Computed properties of Cs2HgPbF6 (P4/mmm)

Cs2HgPbF6 was derived from CsSrF3 (Pm-3m) by replacing Sr by Pb, then making a 1 + 1 superlattice of Pb and Hg (001) planes (on the ordered crystal's own axes).

How was it computed?
Structure relaxed by PBE in the program VASP. Also run on that structure: G0W0@PBE (VASP). Relaxed separately: the machine-learned potential SevenNet-l3i5.

Computing times, on virtual CPUs of a shared server
Method | k-points | One run
PBE (VASP) | 5×5×3 | not given
r2SCAN+rVV10 (VASP) | 5×5×3 | not given
HSE06@PBE (GPAW) | 3×3×2 | 1.7 min on 4 CPUs
G0W0@PBE (VASP) | 2×2×1 | not given
SevenNet-l3i5 | n/a | under 1 s on 1 CPU
One run is the wall time to compute the 10-atom cell from scratch, at fixed geometry with those k-points, plus any analysis of its bands, orbitals and charges, which differs between methods.

The G0W0@PBE k-mesh misses a band edge, which was reached by a step of 0.53 eV along the PBE bands. Spin-orbit coupling is left out of the properties listed below, though the crystal holds Hg and Pb.

Where are the atoms?
The crystal is tetragonal (P4/mmm). Its primitive cell in fractional coordinates:
a, b, c = 4.825, 4.825, 9.458 Å; α, β, γ = 90°, 90°, 90°
F 0 0.5 0.25
F 0 0.5 0.75
F 0.5 0 0.25
F 0.5 0 0.75
F 0.5 0.5 0.011
F 0.5 0.5 0.489
Hg 0.5 0.5 0.25
Pb 0.5 0.5 0.75
Cs 0 0 0.0172
Cs 0 0 0.4828

What does the calculation predict?
Property | Method and value
Band gap (eV) | PBE gives 0.56, G0W0@PBE gives 2.89
Formation energy (eV/atom) | PBE gives −2.261, SevenNet-l3i5 gives −2.308
Volume per atom (Å³) | PBE gives 22.02, SevenNet-l3i5 gives 22.02
Bulk modulus (GPa) | PBE gives 43, SevenNet-l3i5 gives 46
Harmonic-mean electron mass (m_e) | PBE gives 0.508

In PBE the gap is indirect; the valence edge is mainly F p and Pb s; the conduction edge is mainly Hg s and F p.

What is known of its stability?
At 0 K, PBE finds no imaginary vibration at the zone centre, though SevenNet-l3i5 finds it unstable, with imaginary vibration in a supercell of 40 atoms (down to 59i cm⁻¹).